Relaxed structures: KBi2

In KBi2, a fraction x of the Bi atoms was replaced by Pb. Every composition used one cell of 6 atoms with 4 of these sites, and the atoms and the lattice relaxed.

KBi2 (Fd-3m), relaxed in vdW-DF-cx (SIESTA) (doubtful: the k-mesh, or the interpolation on it, may be too coarse):
{"group": "Fd-3m", "origin": 2, "cell": {"a": 9.477}, "sites": [["Bi", "16c", 0, 0, 0], ["K", "8b", 0.125, 0.125, 0.625]]}

K2Bi3Pb (R-3m), unstable to distortion according to a learned potential, relaxed in PBEsol (Quantum ESPRESSO):
{"group": "R-3m", "cell": {"a": 6.714, "c": 16.086}, "sites": [["Bi", "9d", 0, 0.5, 0.5], ["K", "6c", 0, 0, 0.3758], ["Pb", "3a", 0, 0, 0]]}

K2Bi3Pb (R-3m), unstable to distortion according to a learned potential, relaxed in vdW-DF-cx (SIESTA):
{"group": "R-3m", "cell": {"a": 6.769, "c": 16.183}, "sites": [["Bi", "9d", 0, 0.5, 0.5], ["K", "6c", 0, 0, 0.3757], ["Pb", "3a", 0, 0, 0]]}

KBiPb (Imma), unstable to distortion according to a learned potential, relaxed in PBEsol (Quantum ESPRESSO):
{"group": "Imma", "cell": {"a": 6.471, "b": 6.786, "c": 9.526}, "sites": [["Bi", "4b", 0, 0, 0.5], ["K", "4e", 0, 0.25, 0.1259], ["Pb", "4d", 0.25, 0.25, 0.75]]}

KBiPb (Imma), unstable to distortion according to a learned potential, relaxed in vdW-DF-cx (SIESTA):
{"group": "Imma", "cell": {"a": 6.514, "b": 6.846, "c": 9.591}, "sites": [["Bi", "4b", 0, 0, 0.5], ["K", "4e", 0, 0.25, 0.1258], ["Pb", "4d", 0.25, 0.25, 0.75]]}

K2BiPb3 (R-3m), relaxed in PBEsol (Quantum ESPRESSO):
{"group": "R-3m", "cell": {"a": 6.534, "c": 16.807}, "sites": [["Bi", "3a", 0, 0, 0], ["K", "6c", 0, 0, 0.3746], ["Pb", "9d", 0, 0.5, 0.5]]}

K2BiPb3 (R-3m), relaxed in vdW-DF-cx (SIESTA):
{"group": "R-3m", "cell": {"a": 6.581, "c": 16.944}, "sites": [["Bi", "3a", 0, 0, 0], ["K", "6c", 0, 0, 0.3747], ["Pb", "9d", 0, 0.5, 0.5]]}

KPb2 (Fd-3m), relaxed in r2SCAN (VASP) (doubtful):
{"group": "Fd-3m", "origin": 2, "cell": {"a": 9.424}, "sites": [["K", "8b", 0.125, 0.125, 0.625], ["Pb", "16c", 0, 0, 0]]}

KPb2 (Fd-3m), relaxed in PBEsol (Quantum ESPRESSO) (doubtful: the k-mesh, or the interpolation on it, may be too coarse):
{"group": "Fd-3m", "origin": 2, "cell": {"a": 9.339}, "sites": [["K", "8b", 0.125, 0.125, 0.625], ["Pb", "16c", 0, 0, 0]]}

KPb2 (Fd-3m), relaxed in vdW-DF-cx (SIESTA) (doubtful: the k-mesh, or the interpolation on it, may be too coarse):
{"group": "Fd-3m", "origin": 2, "cell": {"a": 9.406}, "sites": [["K", "8b", 0.125, 0.125, 0.625], ["Pb", "16c", 0, 0, 0]]}
